Relaxed structures: La2CuN3

In La2CuN3, every La atom was replaced by Pr or Lu. Each began in the structure of La2CuN3, and the atoms and the lattice relaxed within its symmetry.

La2CuN3 (Immm), spin-polarized, relaxed in PBEsol (VASP):
{"group": "Immm", "cell": {"a": 3.606, "b": 3.894, "c": 12.478}, "sites": [["Cu", "2a", 0, 0, 0], ["La", "4i", 0, 0, 0.3532], ["N", "2d", 0, 0.5, 0], ["N", "4i", 0, 0, 0.1584]]}

Pr2CuN3 (Immm), spin-polarized, relaxed in r2SCAN (our DFT code):
{"group": "Immm", "cell": {"a": 3.48, "b": 3.871, "c": 12.249}, "sites": [["Cu", "2a", 0, 0, 0], ["N", "2d", 0, 0.5, 0], ["N", "4i", 0, 0, 0.1638], ["Pr", "4i", 0, 0, 0.3525]]}

Lu2CuN3 (Immm), relaxed in r2SCAN (our DFT code):
{"group": "Immm", "cell": {"a": 3.222, "b": 3.698, "c": 11.918}, "sites": [["Cu", "2a", 0, 0, 0], ["Lu", "4i", 0, 0, 0.3518], ["N", "2d", 0, 0.5, 0], ["N", "4i", 0, 0, 0.1632]]}

Lu2CuN3 (Immm), held on the lattice of La2CuN3, relaxed in PBEsol (VASP):
{"group": "Immm", "cell": {"a": 3.606, "b": 3.894, "c": 12.478}, "sites": [["Cu", "2a", 0, 0, 0], ["Lu", "4i", 0, 0, 0.3493], ["N", "2d", 0, 0.5, 0], ["N", "4i", 0, 0, 0.1635]]}

Lu2CuN3 (Immm), held on the lattice of La2CuN3, relaxed in r2SCAN (our DFT code):
{"group": "Immm", "cell": {"a": 3.647, "b": 3.925, "c": 12.605}, "sites": [["Cu", "2a", 0, 0, 0], ["Lu", "4i", 0, 0, 0.3487], ["N", "2d", 0, 0.5, 0], ["N", "4i", 0, 0, 0.1636]]}
